Crystal record: SrPd3Ga (P4/nmm)

SrPd3Ga was built from SrAu3Ge (P4/nmm) by replacing Ge by Ga, then replacing Au by Pd.

Method
We optimised the atoms and lattice with plane-wave r2SCAN in VASP, keeping the symmetry. We then ran the hybrid HSE06 (our DFT code) on the result. For comparison we relaxed it with PBEsol (VASP) and the machine-learned potential MACE-MPA-0.

Computing times, on virtual CPUs of a shared AMD EPYC server
Method | k-points | One run
r2SCAN (VASP) | 6×6×6 | not given
PBEsol (VASP) | 6×6×6 | not given
v2-sregTM (VASP) | 6×6×6 | not given
SCAN (VASP) | 6×6×6 | not given
HSE06 (our DFT code) | 6×6×6 | 65 s on 8 CPUs
MACE-MPA-0 | n/a | under 1 s on 1 CPU
One run is the wall time to compute the 10-atom cell from scratch, at fixed geometry with those k-points, plus any analysis of its bands, orbitals and charges, which differs between methods.

Optical values are for the mean permittivity over polarisations, from direct transitions, broadened by 0.1 eV or more, and lack excitons, local fields and phonons. They have a k-mesh of their own (8×8×8), which can leave them a few per cent off. Free electrons have Gaussian fillings of 0.2 eV here, and an assumed damping of 0.1 eV. In tests on known metals, the reflectance of orange or red light was typically 5 points off, but up to 30 in coloured ones such as copper and gold. In tests on known crystals, the index and extinction at 193 nm were typically 0.1 off, and at times 0.6. HSE06 tends to make a metal's bands too wide and its moments too large, so a GGA is often nearer to measurement. The density of states is a broadened average over interpolated bands, and can be 20% or more from the value at the Fermi level itself.

Structure
The crystal is tetragonal (P4/nmm). Its primitive cell in POSCAR format:
SrPd3Ga
1.0
6.0944 0 0
0 6.0944 0
0 0 5.3266
Ga Sr Pd
2 2 6
Direct
0.5 0 0.7337
0 0.5 0.2663
0 0 0
0.5 0.5 0
0.5 0 0.1834
0 0.5 0.8166
0.25 0.75 0.5
0.75 0.75 0.5
0.75 0.25 0.5
0.25 0.25 0.5

Properties
Formation energy (eV/atom): r2SCAN gives −0.647, PBEsol gives −0.579, MACE-MPA-0 gives −0.616
Volume per atom (Å³): r2SCAN gives 19.78, PBEsol gives 19.23, MACE-MPA-0 gives 20.36
Reflectance at 589 nm (%): r2SCAN gives 59.8, PBEsol gives 58.7
Refractive index at 589 nm: r2SCAN gives 1.97, PBEsol gives 2.04
Extinction coefficient at 193 nm: r2SCAN gives 1.17, PBEsol gives 1.10
Bulk modulus (GPa): MACE-MPA-0 gives 78
Density of states within 0.4 eV of E_F (states/eV per atom): r2SCAN gives 0.34, HSE06 gives 0.28, PBEsol gives 0.37

It has no band gap in r2SCAN, and the states at the Fermi level are mainly Pd d and Pd p. It has none in HSE06 either.

Stability
At 0 K, MACE-MPA-0 finds a vibration that is very soft or unstable.